Relaxed structures: VPt2Se6

Biaxial strain was applied to VPt2Se6 in the (001) plane. Positive strain is tensile. Indices refer to the conventional cell of the ordered crystal (C2/m). On the hexagonal axes of the simpler crystal in which V and Pt aren't told apart, (001) is of the type {0001}. The atoms and the rest of the lattice relaxed, so that the only stress is the imposed one.

VPt2Se6 (C2/m), -1.5% biaxial strain in the (001) plane, spin-polarized, relaxed in PBE+D3(BJ) (GPAW):
{"group": "C2/m", "cell": {"a": 18.773, "b": 3.603, "c": 5.257, "beta": 90.22}, "sites": [["Pt", "4i", 0.1647, 0.5, 0.9975], ["Se", "4i", 0.0525, 0.5, 0.7243], ["Se", "4i", 0.1108, 0, 0.2674], ["Se", "4i", 0.2229, 0, 0.7415], ["V", "2a", 0, 0, 0]]}

VPt2Se6 (C2/m), -3% biaxial strain in the (001) plane, spin-polarized, relaxed in PBE+D3(BJ) (GPAW):
{"group": "C2/m", "cell": {"a": 18.487, "b": 3.548, "c": 5.361, "beta": 90.18}, "sites": [["Pt", "4i", 0.1639, 0.5, 0.9985], ["Se", "4i", 0.052, 0.5, 0.7237], ["Se", "4i", 0.1103, 0, 0.2705], ["Se", "4i", 0.223, 0, 0.7424], ["V", "2a", 0, 0, 0]]}

VPt2Se6 (C2/m), -4.5% biaxial strain in the (001) plane, spin-polarized, relaxed in PBE+D3(BJ) (GPAW):
{"group": "C2/m", "cell": {"a": 18.201, "b": 3.494, "c": 5.488, "beta": 90.11}, "sites": [["Pt", "4i", 0.1632, 0.5, 0.9996], ["Se", "4i", 0.0516, 0.5, 0.7243], ["Se", "4i", 0.1099, 0, 0.2727], ["Se", "4i", 0.2232, 0, 0.7442], ["V", "2a", 0, 0, 0]]}

VPt2Se6 (C2/m), -4.5% biaxial strain in the (001) plane, other dimensions held, spin-polarized, relaxed in PBE+D3(BJ) (GPAW):
{"group": "C2/m", "cell": {"a": 18.201, "b": 3.494, "c": 5.164, "beta": 90.29}, "sites": [["Pt", "4i", 0.1634, 0.5, 0.9991], ["Se", "4i", 0.0513, 0.5, 0.7137], ["Se", "4i", 0.1099, 0, 0.2838], ["Se", "4i", 0.2231, 0, 0.7299], ["V", "2a", 0, 0, 0]]}
